Relaxed structures: CuTa2O6

In CuTa2O6, every Cu atom was replaced by Fe, Co or Ni. Each began in the structure of CuTa2O6, and the atoms and the lattice relaxed within its symmetry.

FeTa2O6 (P42/mnm), spin-polarized, relaxed in r2SCAN (VASP):
{"group": "P4_2/mnm", "cell": {"a": 4.774, "c": 9.148}, "sites": [["Fe", "2a", 0, 0, 0], ["O", "4f", 0.1906, 0.8094, 0.5], ["O", "8j", 0.2065, 0.7935, 0.1779], ["Ta", "4e", 0, 0, 0.3301]]}

CoTa2O6 (P42/mnm), spin-polarized, relaxed in r2SCAN (VASP):
{"group": "P4_2/mnm", "cell": {"a": 4.749, "c": 9.137}, "sites": [["Co", "2a", 0, 0, 0], ["O", "4f", 0.1902, 0.8098, 0.5], ["O", "8j", 0.2042, 0.7958, 0.1755], ["Ta", "4e", 0, 0, 0.3308]]}
